Relaxed structures: Co8B3C

In Co8B3C, every Co atom was replaced by Fe, Ni or Pd. Each began in the structure of Co8B3C, and the atoms and the lattice relaxed within its symmetry.

Co8B3C (P422), spin-polarized, relaxed in PBEsol (our DFT code):
{"group": "P422", "cell": {"a": 4.863, "c": 4.218}, "sites": [["B", "1a", 0, 0, 0], ["B", "1c", 0.5, 0.5, 0], ["B", "1d", 0.5, 0.5, 0.5], ["C", "1b", 0, 0, 0.5], ["Co", "8p", 0.166, 0.3282, 0.7476]]}

Co8B3C (P422), spin-polarized, relaxed in LDA (GPAW):
{"group": "P422", "cell": {"a": 4.834, "c": 4.167}, "sites": [["B", "1a", 0, 0, 0], ["B", "1c", 0.5, 0.5, 0], ["B", "1d", 0.5, 0.5, 0.5], ["C", "1b", 0, 0, 0.5], ["Co", "8p", 0.1653, 0.3289, 0.7477]]}

Co8B3C (P422), spin-polarized, relaxed in r2SCAN (our DFT code) (doubtful):
{"group": "P422", "cell": {"a": 4.874, "c": 4.317}, "sites": [["B", "1a", 0, 0, 0], ["B", "1c", 0.5, 0.5, 0], ["B", "1d", 0.5, 0.5, 0.5], ["C", "1b", 0, 0, 0.5], ["Co", "8p", 0.1694, 0.3263, 0.748]]}

Co8B3C (P422), spin-polarized, relaxed in MS0 (VASP) (doubtful):
{"group": "P422", "cell": {"a": 4.846, "c": 4.364}, "sites": [["B", "1a", 0, 0, 0], ["B", "1c", 0.5, 0.5, 0], ["B", "1d", 0.5, 0.5, 0.5], ["C", "1b", 0, 0, 0.5], ["Co", "8p", 0.1703, 0.3259, 0.7475]]}

Co8B3C (P422), spin-polarized, relaxed in HSE06 (our DFT code) (doubtful):
{"group": "P422", "cell": {"a": 5.178, "c": 4.045}, "sites": [["B", "1a", 0, 0, 0], ["B", "1c", 0.5, 0.5, 0], ["B", "1d", 0.5, 0.5, 0.5], ["C", "1b", 0, 0, 0.5], ["Co", "8p", 0.1611, 0.3326, 0.7482]]}

Co8B3C (P422), spin-polarized, relaxed in vdW-DF2 (SIESTA) (doubtful):
{"group": "P422", "cell": {"a": 5.006, "c": 4.451}, "sites": [["B", "1a", 0, 0, 0], ["B", "1c", 0.5, 0.5, 0], ["B", "1d", 0.5, 0.5, 0.5], ["C", "1b", 0, 0, 0.5], ["Co", "8p", 0.1705, 0.3264, 0.7487]]}

Fe8B3C (P422), spin-polarized, relaxed in HISS (our DFT code) (doubtful):
{"group": "P422", "cell": {"a": 5.195, "c": 4.245}, "sites": [["B", "1a", 0, 0, 0], ["B", "1c", 0.5, 0.5, 0], ["B", "1d", 0.5, 0.5, 0.5], ["C", "1b", 0, 0, 0.5], ["Fe", "8p", 0.1661, 0.3286, 0.7493]]}

Ni8B3C (P422), relaxed in PBEsol (our DFT code):
{"group": "P422", "cell": {"a": 4.877, "c": 4.262}, "sites": [["B", "1a", 0, 0, 0], ["B", "1c", 0.5, 0.5, 0], ["B", "1d", 0.5, 0.5, 0.5], ["C", "1b", 0, 0, 0.5], ["Ni", "8p", 0.1691, 0.3262, 0.7482]]}

Pd8B3C (P422), unstable to distortion according to a learned potential, relaxed in LDA (GPAW):
{"group": "P422", "cell": {"a": 5.291, "c": 4.838}, "sites": [["B", "1a", 0, 0, 0], ["B", "1c", 0.5, 0.5, 0], ["B", "1d", 0.5, 0.5, 0.5], ["C", "1b", 0, 0, 0.5], ["Pd", "8p", 0.178, 0.3222, 0.7495]]}

Pd8B3C (P422), unstable to distortion according to a learned potential, relaxed in r2SCAN (our DFT code):
{"group": "P422", "cell": {"a": 5.366, "c": 4.906}, "sites": [["B", "1a", 0, 0, 0], ["B", "1c", 0.5, 0.5, 0], ["B", "1d", 0.5, 0.5, 0.5], ["C", "1b", 0, 0, 0.5], ["Pd", "8p", 0.1793, 0.3221, 0.7499]]}

Pd8B3C (P422), unstable to distortion according to a learned potential, relaxed in MS0 (VASP):
{"group": "P422", "cell": {"a": 5.321, "c": 4.899}, "sites": [["B", "1a", 0, 0, 0], ["B", "1c", 0.5, 0.5, 0], ["B", "1d", 0.5, 0.5, 0.5], ["C", "1b", 0, 0, 0.5], ["Pd", "8p", 0.1804, 0.3211, 0.7499]]}

Pd8B3C (P422), unstable to distortion according to a learned potential, relaxed in HISS (our DFT code):
{"group": "P422", "cell": {"a": 5.333, "c": 4.887}, "sites": [["B", "1a", 0, 0, 0], ["B", "1c", 0.5, 0.5, 0], ["B", "1d", 0.5, 0.5, 0.5], ["C", "1b", 0, 0, 0.5], ["Pd", "8p", 0.1796, 0.3206, 0.7492]]}

Pd8B3C (P422), unstable to distortion according to a learned potential, relaxed in HSE06 (our DFT code):
{"group": "P422", "cell": {"a": 5.345, "c": 4.9}, "sites": [["B", "1a", 0, 0, 0], ["B", "1c", 0.5, 0.5, 0], ["B", "1d", 0.5, 0.5, 0.5], ["C", "1b", 0, 0, 0.5], ["Pd", "8p", 0.1795, 0.3209, 0.7494]]}

Pd8B3C (P422), unstable to distortion according to a learned potential, relaxed in vdW-DF2 (SIESTA):
{"group": "P422", "cell": {"a": 5.574, "c": 5.14}, "sites": [["B", "1a", 0, 0, 0], ["B", "1c", 0.5, 0.5, 0], ["B", "1d", 0.5, 0.5, 0.5], ["C", "1b", 0, 0, 0.5], ["Pd", "8p", 0.1817, 0.3225, 0.7506]]}

Pd8B3C (P422), held on the lattice of Co8B3C, relaxed in PBEsol (our DFT code):
{"group": "P422", "cell": {"a": 4.863, "c": 4.218}, "sites": [["B", "1a", 0, 0, 0], ["B", "1c", 0.5, 0.5, 0], ["B", "1d", 0.5, 0.5, 0.5], ["C", "1b", 0, 0, 0.5], ["Pd", "8p", 0.1698, 0.3306, 0.7497]]}

Pd8B3C (P422), held on the lattice of Co8B3C, relaxed in r2SCAN (our DFT code):
{"group": "P422", "cell": {"a": 4.874, "c": 4.317}, "sites": [["B", "1a", 0, 0, 0], ["B", "1c", 0.5, 0.5, 0], ["B", "1d", 0.5, 0.5, 0.5], ["C", "1b", 0, 0, 0.5], ["Pd", "8p", 0.1711, 0.3294, 0.7498]]}

Pd8B3C (P422), held on the lattice of Co8B3C, relaxed in HISS (our DFT code):
{"group": "P422", "cell": {"a": 5.059, "c": 4.224}, "sites": [["B", "1a", 0, 0, 0], ["B", "1c", 0.5, 0.5, 0], ["B", "1d", 0.5, 0.5, 0.5], ["C", "1b", 0, 0, 0.5], ["Pd", "8p", 0.1691, 0.3319, 0.7496]]}
